Relaxed structures: Pb4SnS4Se

Films of Pb4SnS4Se with (010) faces were cut to different thicknesses. Each has the bulk's composition, and bare surfaces. Indices refer to the conventional cell of the ordered crystal (Cm). The in-plane lattice was held at the bulk's, and all atoms relaxed.

The (010) surface of Pb4SnS4Se (Cm), 4.2 Å film, relaxed in HSE06:
20
Lattice="12.6717 -0.0166 0 -2.8356 9.9906 0 0 0 15.089" pbc="T T F"
Pb 4.88 4.955 6.395
Pb 6.475 8.987 6.372
Sn 10.816 2.944 6.491
Pb 3.582 0.913 6.604
Se 7.613 3.999 6.609
Pb -0.615 6.94 6.61
S 9.034 8.041 6.91
S 3.369 9.914 6.905
S 2.026 6.105 7.047
S 0.584 2.066 7.075
S 9.78 1.102 8.042
S 5.502 7.053 8.014
S 4.116 3.054 8.179
S 11.123 4.911 8.184
Pb 7.139 1.937 8.479
Pb 8.5 5.9 8.485
Se -0.141 9.003 8.48
Sn 3.062 7.948 8.598
Pb 1.556 4 8.717
Pb 9.798 9.942 8.694

The (010) surface of Pb4SnS4Se (Cm), 4.2 Å film, relaxed in PBEsol:
20
Lattice="12.5295 -0.0016 0 -2.7921 9.8537 0 0 0 15.089" pbc="T T F"
Pb 4.818 4.914 6.438
Pb 6.331 8.906 6.435
Sn 10.611 2.929 6.527
Pb 3.48 0.941 6.615
Se 7.615 3.922 6.585
Pb -0.674 6.862 6.614
S 2.056 6.01 6.948
S 8.999 7.929 6.866
S 3.406 9.766 6.851
S 0.648 2.009 6.993
S 9.717 1.082 8.141
S 5.516 6.935 8.096
S 4.131 3.003 8.223
S 11.067 4.838 8.238
Pb 6.986 1.935 8.475
Pb 8.349 5.867 8.474
Se -0.045 8.85 8.504
Sn 2.951 7.857 8.562
Pb 1.463 3.98 8.654
Pb 9.686 9.84 8.651

The (010) surface of Pb4SnS4Se (Cm), 4.2 Å film, relaxed in r2SCAN:
20
Lattice="12.6915 -0.0046 0 -2.8306 9.9882 0 0 0 15.089" pbc="T T F"
Pb 4.889 4.959 6.384
Pb 6.489 8.995 6.362
Sn 10.841 2.952 6.477
Pb 3.588 0.917 6.593
Se 7.626 4.007 6.615
Pb -0.612 6.943 6.597
S 9.056 8.05 6.91
S 3.387 9.915 6.911
S 0.59 2.064 7.075
S 2.035 6.11 7.051
S 9.796 1.113 8.038
S 5.521 7.056 8.014
S 4.126 3.058 8.179
S 11.148 4.918 8.178
Pb 7.149 1.946 8.492
Pb 8.519 5.909 8.496
Se -0.135 9.003 8.474
Sn 3.08 7.948 8.612
Pb 1.559 4.003 8.727
Pb 9.819 9.951 8.705

The (010) surface of Pb4SnS4Se (Cm), 6.3 Å film, relaxed in HSE06:
30
Lattice="12.6717 -0.0166 0 -2.8356 9.9906 0 0 0 17.178" pbc="T T F"
Se 7.951 3.86 6.446
Pb 3.342 1.156 6.568
S 0.972 1.924 6.605
Sn 10.32 3.026 6.647
Pb 4.676 5.106 6.586
Pb -1.003 6.961 6.56
S 9.349 7.881 6.626
Pb 6.121 9.117 6.58
S 2.355 6.019 6.685
S 3.715 9.795 6.671
Pb 0.025 0.024 8.589
S 9.842 1.059 8.589
Pb 6.975 1.933 8.589
S 4.209 3.062 8.589
Pb 1.36 3.996 8.589
S 11.167 4.891 8.589
Pb 8.386 6.036 8.589
S 5.612 7.037 8.589
Sn 2.894 7.949 8.589
Se 0.053 8.928 8.589
Sn 10.32 3.026 10.531
S 2.355 6.019 10.493
S 3.715 9.795 10.507
Pb 3.342 1.156 10.61
S 0.972 1.924 10.573
Pb 4.676 5.106 10.592
Pb -1.003 6.961 10.618
S 9.349 7.881 10.552
Pb 6.121 9.117 10.598
Se 7.951 3.86 10.732

The (010) surface of Pb4SnS4Se (Cm), 6.3 Å film, relaxed in PBEsol:
30
Lattice="12.5295 -0.0016 0 -2.7921 9.8537 0 0 0 17.178" pbc="T T F"
Se 7.841 3.82 6.469
Pb 3.333 1.181 6.577
S 0.928 1.921 6.615
Pb 4.653 5.017 6.586
Pb -0.951 6.859 6.591
S 9.231 7.802 6.641
Pb 6.103 8.982 6.591
Sn 10.229 2.961 6.662
S 2.317 5.995 6.729
S 3.646 9.632 6.714
Pb 0.018 0.025 8.589
S 9.738 1.014 8.589
Pb 6.885 1.915 8.589
S 4.172 3.047 8.589
Pb 1.326 3.962 8.589
S 11.045 4.83 8.589
Pb 8.279 5.963 8.589
S 5.552 6.939 8.589
Sn 2.878 7.854 8.589
Se 0.108 8.817 8.589
S 2.317 5.995 10.449
Sn 10.229 2.961 10.516
S 9.231 7.802 10.537
S 3.646 9.632 10.464
Pb 3.333 1.181 10.601
S 0.928 1.921 10.563
Pb 4.653 5.017 10.592
Pb -0.951 6.859 10.587
Pb 6.103 8.982 10.587
Se 7.841 3.82 10.709

The (010) surface of Pb4SnS4Se (Cm), 6.3 Å film, relaxed in r2SCAN:
30
Lattice="12.6915 -0.0046 0 -2.8306 9.9882 0 0 0 17.178" pbc="T T F"
Se 7.957 3.867 6.45
Pb 3.367 1.171 6.561
S 0.982 1.93 6.604
Sn 10.331 3.025 6.637
Pb 4.688 5.106 6.573
Pb -0.99 6.949 6.561
S 9.372 7.894 6.628
Pb 6.151 9.122 6.573
S 2.362 6.044 6.696
S 3.722 9.783 6.681
Pb 0.022 0.03 8.589
S 9.863 1.062 8.589
Pb 6.973 1.942 8.589
S 4.224 3.073 8.589
Pb 1.35 4.002 8.589
S 11.184 4.885 8.589
Pb 8.388 6.052 8.589
S 5.627 7.039 8.589
Sn 2.905 7.958 8.589
Se 0.08 8.923 8.589
Sn 10.331 3.025 10.541
S 2.362 6.044 10.482
S 3.722 9.783 10.497
Pb 3.367 1.171 10.617
S 0.982 1.93 10.574
Pb 4.688 5.106 10.605
Pb -0.99 6.949 10.617
S 9.372 7.894 10.55
Pb 6.151 9.122 10.605
Se 7.957 3.867 10.728

The (010) surface of Pb4SnS4Se (Cm), 8.4 Å film, relaxed in HSE06:
40
Lattice="12.6717 -0.0166 0 -2.8356 9.9906 0 0 0 19.267" pbc="T T F"
Pb 6.514 8.935 6.218
Sn 10.83 2.934 6.347
Pb 4.929 4.937 6.323
Pb 3.64 0.941 6.433
Se 7.629 3.988 6.422
Pb -0.598 6.927 6.367
S 9.058 8.08 6.662
S 3.34 9.88 6.658
S 0.591 2.093 6.8
S 2.016 6.087 6.759
S 9.785 1.054 7.898
S 11.181 4.96 8.021
S 5.533 7.046 7.964
S 4.133 3.023 8.126
Pb 7.111 1.939 8.308
Pb 8.485 5.941 8.305
Sn 2.943 7.95 8.35
Se -0.127 8.991 8.281
Pb 12.599 -0.006 8.489
Pb 1.439 4.023 8.511
Pb 4.846 4.997 10.778
Pb 6.357 9.01 10.756
Sn 10.697 2.946 10.917
Pb 3.567 0.954 10.962
Se 7.627 3.988 10.986
Pb -0.642 6.942 10.959
S 9.051 8.01 11.142
S 3.427 9.963 11.246
S 0.615 2.059 11.303
S 2.031 6.058 11.369
S 9.77 1.084 12.508
S 5.509 7.08 12.467
S 4.14 3.093 12.605
S 11.094 4.877 12.609
Pb 8.558 5.928 12.834
Se -0.125 8.992 12.845
Pb 7.156 1.924 12.9
Sn 3.077 7.938 12.92
Pb 9.847 9.924 12.944
Pb 1.596 3.948 13.049

The (010) surface of Pb4SnS4Se (Cm), 8.4 Å film, relaxed in PBEsol:
40
Lattice="12.5295 -0.0016 0 -2.7921 9.8537 0 0 0 19.267" pbc="T T F"
Pb 4.877 4.897 6.449
Pb 6.403 8.856 6.381
Pb 3.574 0.961 6.504
Sn 10.655 2.926 6.523
Se 7.6 3.935 6.484
Pb -0.634 6.8 6.478
S 9.005 7.978 6.699
S 3.347 9.74 6.704
S 0.625 2.046 6.815
S 2.022 5.987 6.797
S 9.697 1.047 8.125
S 5.515 6.95 8.14
S 11.083 4.893 8.242
S 4.126 2.971 8.251
Pb 6.974 1.921 8.394
Pb 8.356 5.913 8.387
Sn 2.854 7.856 8.437
Se -0.06 8.851 8.362
Pb 12.475 0.024 8.543
Pb 1.409 3.97 8.58
Pb 4.814 4.952 10.724
Pb 6.278 8.896 10.687
Sn 10.515 2.928 10.83
Pb 3.487 0.987 10.88
Se 7.601 3.923 10.905
Pb -0.687 6.848 10.873
S 8.995 7.897 11.016
S 3.422 9.821 11.025
S 0.646 2.024 11.127
S 2.037 5.974 11.142
S 9.682 1.059 12.47
S 5.494 6.972 12.452
S 4.136 3.052 12.568
S 11.008 4.812 12.563
Sn 2.995 7.853 12.744
Pb 7.027 1.873 12.789
Pb 8.442 5.887 12.763
Se -0.061 8.863 12.783
Pb -2.784 9.824 12.818
Pb 1.534 3.93 12.886

The (010) surface of Pb4SnS4Se (Cm), 8.4 Å film, relaxed in r2SCAN:
40
Lattice="12.6915 -0.0046 0 -2.8306 9.9882 0 0 0 19.267" pbc="T T F"
Pb 6.529 8.94 6.211
Sn 10.863 2.948 6.349
Pb 4.94 4.934 6.325
Pb 3.647 0.947 6.431
Pb -0.59 6.93 6.362
Se 7.638 3.993 6.454
S 9.085 8.091 6.68
S 3.353 9.877 6.679
S 0.597 2.1 6.826
S 2.022 6.088 6.786
S 9.799 1.064 7.896
S 11.201 4.977 8.031
S 5.545 7.052 7.97
S 4.139 3.023 8.144
Pb 7.126 1.936 8.343
Pb 8.509 5.954 8.336
Se -0.124 8.996 8.282
Sn 2.961 7.947 8.376
Pb 12.617 0.008 8.521
Pb 1.446 4.028 8.554
Pb 4.856 5.005 10.746
Pb 6.376 9.019 10.713
Pb 3.578 0.963 10.931
Sn 10.722 2.951 10.891
Pb -0.635 6.933 10.924
Se 7.637 4 10.985
S 9.069 8.014 11.123
S 3.44 9.973 11.236
S 0.614 2.06 11.297
S 2.038 6.061 11.371
S 5.528 7.092 12.441
S 9.783 1.092 12.481
S 4.154 3.099 12.587
S 11.115 4.88 12.588
Pb 8.577 5.939 12.836
Se -0.123 8.989 12.813
Pb 7.171 1.933 12.905
Sn 3.102 7.944 12.918
Pb 9.871 9.926 12.942
Pb 1.598 3.948 13.056
